Relaxed structures: In2PCl

Hydrostatic pressure was applied to In2PCl. The atoms and the lattice relaxed at each pressure.

In2PCl (P-6m2), unstable to distortion according to a learned potential, relaxed in rev-vdW-DF2 (VASP):
{"group": "P-6m2", "cell": {"a": 4.182, "c": 17.835}, "sites": [["Cl", "2h", "1/3", "2/3", 0.3007], ["In", "2g", 0, 0, 0.1036], ["In", "2i", "2/3", "1/3", 0.3851], ["P", "2i", "2/3", "1/3", 0.1371]]}

In2PCl (P-6m2), at 2 GPa, relaxed in rev-vdW-DF2 (VASP):
{"group": "P-6m2", "cell": {"a": 4.118, "c": 16.454}, "sites": [["Cl", "2h", "1/3", "2/3", 0.2979], ["In", "2g", 0, 0, 0.1008], ["In", "2i", "2/3", "1/3", 0.3891], ["P", "2i", "2/3", "1/3", 0.1402]]}

In2PCl (P-6m2), at 4 GPa, relaxed in rev-vdW-DF2 (VASP):
{"group": "P-6m2", "cell": {"a": 4.07, "c": 15.779}, "sites": [["Cl", "2h", "1/3", "2/3", 0.2959], ["In", "2g", 0, 0, 0.0996], ["In", "2i", "2/3", "1/3", 0.3905], ["P", "2i", "2/3", "1/3", 0.1425]]}

In2PCl (P-6m2), at 6 GPa, relaxed in rev-vdW-DF2 (VASP):
{"group": "P-6m2", "cell": {"a": 3.762, "c": 16.619}, "sites": [["Cl", "2h", "1/3", "2/3", 0.296], ["In", "2g", 0, 0, 0.084], ["In", "2i", "2/3", "1/3", 0.3977], ["P", "2i", "2/3", "1/3", 0.1535]]}

In2PCl (P-6m2), at 8 GPa, relaxed in rev-vdW-DF2 (VASP):
{"group": "P-6m2", "cell": {"a": 3.26, "c": 18.375}, "sites": [["Cl", "2h", "1/3", "2/3", 0.3045], ["In", "2g", 0, 0, 0.0746], ["In", "2i", "2/3", "1/3", 0.4143], ["P", "2i", "2/3", "1/3", 0.1746]]}
